Crystal record: Ti3W2Zn (Cmmm)

Ti3W2Zn was derived from Ti3Mo2Zn (Cmmm) by replacing Mo by W.

How was it computed?
r2SCAN: meta-GGA DFT (our DFT code), gave the structure
PBEsol: plane-wave DFT (our DFT code), relaxed for itself

Computing times, on virtual CPUs of a shared AMD EPYC server
Method | k-points | One run
r2SCAN (our DFT code) | 9×9×11 | 86 s on 1 CPU
PBEsol (our DFT code) | 9×9×11 | 50 s on 1 CPU
rSCAN (VASP) | 9×9×11 | not given
HSE06 (our DFT code) | 7×7×9 | 48 s on 6 CPUs
One run is the wall time to compute the 6-atom cell from scratch, at fixed geometry with those k-points, plus any analysis of its bands, orbitals and charges, which differs between methods.

The plasma energy is the unscreened one, from the bands' slopes on the Fermi surface, which was sampled on a fine grid of its own, and not on the k-mesh. It is not the plasmon's energy, which is shifted by transitions between bands. Among metals that have been measured, Drude fits to optical data mostly come within 10% of such values for simple and noble metals. They are up to about 40% lower for transition metals and their compounds, and lower still for strongly correlated ones. The mean over directions is a root mean square. Spin-orbit coupling can matter with W: in tests on metals with 5d elements, it lowered the plasma energy by 5% typically and 17% at most. The resistivity is only the part that phonons cause in a perfect, ordered crystal, by the Boltzmann equation with harmonic phonons and no thermal expansion. In tests, half of 74 compounds measured 1.1 to 2 times r2SCAN's value, or 1.2 to 2.1 times PBEsol's, in part from their defects. A quarter measured more, carbides often several times as much, and a few about a third less than was computed. Spin-orbit coupling is left out, and can matter with W: in tests with Ta, W, Re, Ir and Pt, leaving it out put the resistivity 4 to 36% low. The mean over directions is the inverse of the mean conductivity, and is near a polycrystal's value.

Where are the atoms?
The crystal is orthorhombic (Cmmm). Its primitive cell in fractional coordinates:
a, b, c = 6.908, 6.908, 3.216 Å; α, β, γ = 90°, 90°, 142.01°
Ti 0 0 0
Ti 0.6738 0.3262 0
Ti 0.3262 0.6738 0
Zn 0.5 0.5 0.5
W 0.8361 0.1639 0.5
W 0.1639 0.8361 0.5

What does the calculation predict?
Property | r2SCAN | PBEsol
Formation energy (eV/atom) | −0.041 | −0.059
Volume per atom (Å³) | 15.74 | 15.34
Resistivity from phonons at 300 K (mean over directions), in μΩ cm | 32.1 | 27.5
Drude plasma energy (mean over directions), in eV | 4.81 | 4.95

It has no band gap in r2SCAN, and the states at the Fermi level are mainly Ti d and W d. It has none in HSE06 either.

What is known of its stability?
At 0 K, r2SCAN finds no imaginary vibration in a supercell of 216 atoms.